Relaxed structures: CaMg2Cu4

One point defect at a time was put into CaMg2Cu4: Ca-on-Mg antisite; Ca vacancy; Cu vacancy. The perfect cell has 28 atoms. Its lattice was held, and the atoms relaxed.

CaMg2Cu4 (I4/mmm), relaxed in PBEsol:
{"group": "I4/mmm", "cell": {"a": 6.569, "c": 5.351}, "sites": [["Ca", "2a", 0, 0, 0], ["Cu", "8h", 0.1845, 0.1845, 0.5], ["Mg", "4d", 0, 0.5, 0.25]]}

CaMg2Cu4 (I4/mmm), relaxed in r2SCAN+D3(BJ)-ATM:
{"group": "I4/mmm", "cell": {"a": 6.564, "c": 5.36}, "sites": [["Ca", "2a", 0, 0, 0], ["Cu", "8h", 0.1844, 0.1844, 0.5], ["Mg", "4d", 0, 0.5, 0.25]]}

A neutral Ca-on-Mg antisite in CaMg2Cu4 (I4/mmm), 28-atom cell, relaxed in r2SCAN:
{"group": "I-42m", "cell": {"a": 9.334, "c": 10.813}, "sites": [["Ca", "2b", 0, 0, 0.5], ["Ca", "8i", 0.2499, 0.2499, 0.6144], ["Cu", "16j", 0.0639, 0.2493, 0.872], ["Cu", "16j", 0.0699, 0.2535, 0.3516], ["Mg", "2a", 0, 0, 0], ["Mg", "4c", 0, 0.5, 0], ["Mg", "4d", 0, 0.5, 0.25], ["Mg", "4e", 0, 0, 0.2419]]}

A neutral Ca-on-Mg antisite in CaMg2Cu4 (I4/mmm), 28-atom cell, relaxed in PBEsol:
{"group": "I-42m", "cell": {"a": 9.29, "c": 10.702}, "sites": [["Ca", "2b", 0, 0, 0.5], ["Ca", "8i", 0.2495, 0.2495, 0.6162], ["Cu", "16j", 0.0631, 0.2492, 0.8736], ["Cu", "16j", 0.0691, 0.2535, 0.3536], ["Mg", "2a", 0, 0, 0], ["Mg", "4c", 0, 0.5, 0], ["Mg", "4d", 0, 0.5, 0.25], ["Mg", "4e", 0, 0, 0.2424]]}

A neutral Ca-on-Mg antisite in CaMg2Cu4 (I4/mmm), 28-atom cell, relaxed in r2SCAN+D3(BJ)-ATM:
{"group": "I-42m", "cell": {"a": 9.283, "c": 10.72}, "sites": [["Ca", "2b", 0, 0, 0.5], ["Ca", "8i", 0.2496, 0.2496, 0.6154], ["Cu", "16j", 0.0631, 0.2492, 0.8733], ["Cu", "16j", 0.0695, 0.2538, 0.353], ["Mg", "2a", 0, 0, 0], ["Mg", "4c", 0, 0.5, 0], ["Mg", "4d", 0, 0.5, 0.25], ["Mg", "4e", 0, 0, 0.2421]]}

A neutral Ca vacancy in CaMg2Cu4 (I4/mmm), 28-atom cell, relaxed in r2SCAN:
{"group": "I4/mmm", "cell": {"a": 9.334, "c": 10.813}, "sites": [["Ca", "2b", 0, 0, 0.5], ["Ca", "4d", 0, 0.5, 0.25], ["Cu", "8i", 0, 0.2858, 0], ["Cu", "8j", 0, 0.3427, 0.5], ["Cu", "16n", 0, 0.1823, 0.2229], ["Mg", "16m", 0.2372, 0.2372, 0.3742]]}

A neutral Ca vacancy in CaMg2Cu4 (I4/mmm), 28-atom cell, relaxed in PBEsol:
{"group": "I4/mmm", "cell": {"a": 9.29, "c": 10.702}, "sites": [["Ca", "2b", 0, 0, 0.5], ["Ca", "4d", 0, 0.5, 0.25], ["Cu", "8i", 0, 0.2842, 0], ["Cu", "8j", 0, 0.3429, 0.5], ["Cu", "16n", 0, 0.183, 0.225], ["Mg", "16m", 0.2377, 0.2377, 0.3743]]}

A neutral Ca vacancy in CaMg2Cu4 (I4/mmm), 28-atom cell, relaxed in r2SCAN+D3(BJ)-ATM:
{"group": "I4/mmm", "cell": {"a": 9.283, "c": 10.72}, "sites": [["Ca", "2b", 0, 0, 0.5], ["Ca", "4d", 0, 0.5, 0.25], ["Cu", "8i", 0, 0.2837, 0], ["Cu", "8j", 0, 0.3429, 0.5], ["Cu", "16n", 0, 0.1826, 0.2244], ["Mg", "16m", 0.2375, 0.2375, 0.3742]]}

A neutral Cu vacancy in CaMg2Cu4 (I4/mmm), 28-atom cell, relaxed in r2SCAN:
{"group": "Imm2", "cell": {"a": 9.334, "b": 10.813, "c": 9.334}, "sites": [["Ca", "2a", 0, 0, 0.0071], ["Ca", "2b", 0, 0.5, 0.9943], ["Ca", "4d", 0, 0.2496, 0.4988], ["Cu", "2a", 0, 0, 0.6844], ["Cu", "2b", 0, 0.5, 0.3158], ["Cu", "2b", 0, 0.5, 0.6798], ["Cu", "4c", 0.1811, 0, 0.4977], ["Cu", "4c", 0.1871, 0.5, 0.5011], ["Cu", "4d", 0, 0.2474, 0.8184], ["Cu", "4d", 0, 0.2689, 0.1795], ["Cu", "8e", 0.1857, 0.2485, 0.0009], ["Mg", "8e", 0.2479, 0.1244, 0.7508], ["Mg", "8e", 0.249, 0.3736, 0.7513]]}

A neutral Cu vacancy in CaMg2Cu4 (I4/mmm), 28-atom cell, relaxed in PBEsol:
{"group": "Imm2", "cell": {"a": 9.29, "b": 10.702, "c": 9.29}, "sites": [["Ca", "2a", 0, 0, 0.0072], ["Ca", "2b", 0, 0.5, 0.9944], ["Ca", "4d", 0, 0.2506, 0.4992], ["Cu", "2a", 0, 0, 0.6864], ["Cu", "2b", 0, 0.5, 0.3149], ["Cu", "2b", 0, 0.5, 0.6815], ["Cu", "4c", 0.1793, 0, 0.4972], ["Cu", "4c", 0.1875, 0.5, 0.5011], ["Cu", "4d", 0, 0.2489, 0.8174], ["Cu", "4d", 0, 0.2698, 0.18], ["Cu", "8e", 0.1864, 0.2486, 0.0006], ["Mg", "8e", 0.2473, 0.1244, 0.7506], ["Mg", "8e", 0.2489, 0.1262, 0.2513]]}

A neutral Cu vacancy in CaMg2Cu4 (I4/mmm), 28-atom cell, relaxed in r2SCAN+D3(BJ)-ATM:
{"group": "Imm2", "cell": {"a": 9.283, "b": 10.72, "c": 9.283}, "sites": [["Ca", "2a", 0, 0, 0.0078], ["Ca", "2b", 0, 0.5, 0.9944], ["Ca", "4d", 0, 0.2494, 0.4987], ["Cu", "2a", 0, 0, 0.6854], ["Cu", "2b", 0, 0.5, 0.3154], ["Cu", "2b", 0, 0.5, 0.6807], ["Cu", "4c", 0.1807, 0, 0.4974], ["Cu", "4c", 0.1876, 0.5, 0.5012], ["Cu", "4d", 0, 0.2481, 0.8176], ["Cu", "4d", 0, 0.2685, 0.1799], ["Cu", "8e", 0.1863, 0.2485, 0.0008], ["Mg", "8e", 0.2478, 0.1244, 0.7507], ["Mg", "8e", 0.2499, 0.1263, 0.2514]]}
